Relaxed structures: Li2Se

Films of Li2Se with (111) faces were cut to different thicknesses. Each has the bulk's composition, and bare surfaces. The in-plane lattice was held at the bulk's, and all atoms relaxed.

Li2Se (Fm-3m), relaxed in PBEsol+D3 (SIESTA):
{"group": "Fm-3m", "cell": {"a": 5.893}, "sites": [["Li", "8c", 0.25, 0.25, 0.25], ["Se", "4a", 0, 0, 0]]}

The (111) surface of Li2Se (Fm-3m), 6.9 Å film, relaxed in PBEsol (GPAW):
6
Lattice="4.2268 0 0 -2.1134 3.6605 0 0 0 18.1498" pbc="T T F"
Li 0 0 6.654
Se 0 2.44 7.313
Li 2.113 1.22 8.248
Li 0 2.44 9.902
Se 2.113 1.22 10.837
Li 0 0 11.496

The (111) surface of Li2Se (Fm-3m), 6.9 Å film, relaxed in LDA (Quantum ESPRESSO):
6
Lattice="4.1382 0 0 -2.0691 3.5838 0 0 0 18.1498" pbc="T T F"
Li 0 0 6.698
Se 0 2.389 7.354
Li 2.069 1.195 8.258
Li 0 2.389 9.892
Se 2.069 1.195 10.795
Li 0 0 11.452

The (111) surface of Li2Se (Fm-3m), 6.9 Å film, relaxed in r2SCAN (VASP):
6
Lattice="4.2352 0 0 -2.1176 3.6678 0 0 0 18.1498" pbc="T T F"
Li 0 0 6.657
Se 0 2.445 7.316
Li 2.118 1.223 8.241
Li 0 2.445 9.908
Se 2.118 1.223 10.834
Li 0 0 11.493

The (111) surface of Li2Se (Fm-3m), 6.9 Å film, relaxed in PBEsol+D3 (SIESTA):
6
Lattice="4.1666 0 0 -2.0833 3.6084 0 0 0 18.1498" pbc="T T F"
Li 0 0 6.623
Se 0 2.406 7.316
Li 2.083 1.203 8.279
Li 0 2.406 9.871
Se 2.083 1.203 10.834
Li 0 0 11.526

The (111) surface of Li2Se (Fm-3m), 10.3 Å film, relaxed in PBEsol (GPAW):
9
Lattice="4.2268 0 0 -2.1134 3.6605 0 0 0 21.5831" pbc="T T F"
Li 0 0 6.641
Se 0 2.44 7.305
Li 2.113 1.22 8.221
Li 0 2.44 9.913
Se 2.113 1.22 10.792
Li 0 0 11.67
Li 2.113 1.22 13.362
Se 0 0 14.278
Li 0 2.44 14.942

The (111) surface of Li2Se (Fm-3m), 10.3 Å film, relaxed in LDA (Quantum ESPRESSO):
9
Lattice="4.1382 0 0 -2.0691 3.5838 0 0 0 21.5831" pbc="T T F"
Li 0 0 6.722
Se 0 2.389 7.381
Li 2.069 1.195 8.273
Li 0 2.389 9.935
Se 2.069 1.195 10.792
Li 0 0 11.648
Li 2.069 1.195 13.31
Se 0 0 14.202
Li 0 2.389 14.861

The (111) surface of Li2Se (Fm-3m), 10.3 Å film, relaxed in r2SCAN (VASP):
9
Lattice="4.2352 0 0 -2.1176 3.6678 0 0 0 21.5831" pbc="T T F"
Li 0 0 6.643
Se 0 2.445 7.303
Li 2.118 1.223 8.214
Li 0 2.445 9.914
Se 2.118 1.223 10.792
Li 0 0 11.669
Li 2.118 1.223 13.369
Se 0 0 14.28
Li 0 2.445 14.94

The (111) surface of Li2Se (Fm-3m), 10.3 Å film, relaxed in PBEsol+D3 (SIESTA):
9
Lattice="4.1666 0 0 -2.0833 3.6084 0 0 0 21.5831" pbc="T T F"
Li 0 0 6.618
Se 0 2.406 7.332
Li 2.083 1.203 8.264
Li 0 2.406 9.915
Se 2.083 1.203 10.792
Li 0 0 11.668
Li 2.083 1.203 13.319
Se 0 0 14.251
Li 0 2.406 14.965

The (111) surface of Li2Se (Fm-3m), 13.7 Å film, relaxed in PBEsol (GPAW):
12
Lattice="4.2268 0 0 -2.1134 3.6605 0 0 0 25.0163" pbc="T T F"
Li 0 0 6.63
Se 0 2.44 7.293
Li 2.113 1.22 8.211
Li 0 2.44 9.901
Se 2.113 1.22 10.783
Li 0 0 11.643
Li 2.113 1.22 13.373
Se 0 0 14.234
Li 0 2.44 15.115
Li 0 0 16.806
Se 0 2.44 17.723
Li 2.113 1.22 18.386

The (111) surface of Li2Se (Fm-3m), 13.7 Å film, relaxed in LDA (Quantum ESPRESSO):
12
Lattice="4.1382 0 0 -2.0691 3.5838 0 0 0 25.0163" pbc="T T F"
Li 0 0 6.747
Se 0 2.389 7.411
Li 2.069 1.195 8.302
Li 0 2.389 9.964
Se 2.069 1.195 10.821
Li 0 0 11.663
Li 2.069 1.195 13.354
Se 0 0 14.195
Li 0 2.389 15.052
Li 0 0 16.715
Se 0 2.389 17.606
Li 2.069 1.195 18.269

The (111) surface of Li2Se (Fm-3m), 13.7 Å film, relaxed in r2SCAN (VASP):
12
Lattice="4.2352 0 0 -2.1176 3.6678 0 0 0 25.0163" pbc="T T F"
Li 0 0 6.631
Se 0 2.445 7.291
Li 2.118 1.223 8.202
Li 0 2.445 9.9
Se 2.118 1.223 10.779
Li 0 0 11.641
Li 2.118 1.223 13.375
Se 0 0 14.237
Li 0 2.445 15.117
Li 0 0 16.814
Se 0 2.445 17.726
Li 2.118 1.223 18.386

The (111) surface of Li2Se (Fm-3m), 13.7 Å film, relaxed in PBEsol+D3 (SIESTA):
12
Lattice="4.1666 0 0 -2.0833 3.6084 0 0 0 25.0163" pbc="T T F"
Li 0 0 6.618
Se 0 2.406 7.341
Li 2.083 1.203 8.273
Li 0 2.406 9.926
Se 2.083 1.203 10.807
Li 0 0 11.653
Li 2.083 1.203 13.364
Se 0 0 14.209
Li 0 2.406 15.09
Li 0 0 16.743
Se 0 2.406 17.675
Li 2.083 1.203 18.399

The (111) surface of Li2Se (Fm-3m), 17.2 Å film, relaxed in PBEsol (GPAW):
15
Lattice="4.2268 0 0 -2.1134 3.6605 0 0 0 28.4495" pbc="T T F"
Li 0 0 6.619
Se 0 2.44 7.282
Li 2.113 1.22 8.2
Li 0 2.44 9.89
Se 2.113 1.22 10.772
Li 0 0 11.633
Li 2.113 1.22 13.361
Se 0 0 14.225
Li 0 2.44 15.088
Li 0 0 16.817
Se 0 2.44 17.678
Li 2.113 1.22 18.559
Li 0 2.44 20.25
Se 2.113 1.22 21.167
Li 0 0 21.83

The (111) surface of Li2Se (Fm-3m), 17.2 Å film, relaxed in LDA (Quantum ESPRESSO):
15
Lattice="4.1382 0 0 -2.0691 3.5838 0 0 0 28.4495" pbc="T T F"
Li 0 0 6.776
Se 0 2.389 7.436
Li 2.069 1.195 8.327
Li 0 2.389 9.988
Se 2.069 1.195 10.847
Li 0 0 11.69
Li 2.069 1.195 13.38
Se 0 0 14.225
Li 0 2.389 15.069
Li 0 0 16.76
Se 0 2.389 17.603
Li 2.069 1.195 18.462
Li 0 2.389 20.123
Se 2.069 1.195 21.014
Li 0 0 21.674

The (111) surface of Li2Se (Fm-3m), 17.2 Å film, relaxed in r2SCAN (VASP):
15
Lattice="4.2352 0 0 -2.1176 3.6678 0 0 0 28.4495" pbc="T T F"
Li 0 0 6.61
Se 0 2.445 7.272
Li 2.118 1.223 8.184
Li 0 2.445 9.883
Se 2.118 1.223 10.764
Li 0 0 11.628
Li 2.118 1.223 13.359
Se 0 0 14.225
Li 0 2.445 15.09
Li 0 0 16.821
Se 0 2.445 17.686
Li 2.118 1.223 18.567
Li 0 2.445 20.266
Se 2.118 1.223 21.178
Li 0 0 21.839

The (111) surface of Li2Se (Fm-3m), 17.2 Å film, relaxed in PBEsol+D3 (SIESTA):
15
Lattice="4.1666 0 0 -2.0833 3.6084 0 0 0 28.4495" pbc="T T F"
Li 0 0 6.637
Se 0 2.406 7.359
Li 2.083 1.203 8.291
Li 0 2.406 9.942
Se 2.083 1.203 10.823
Li 0 0 11.669
Li 2.083 1.203 13.375
Se 0 0 14.225
Li 0 2.406 15.074
Li 0 0 16.78
Se 0 2.406 17.627
Li 2.083 1.203 18.508
Li 0 2.406 20.159
Se 2.083 1.203 21.091
Li 0 0 21.813
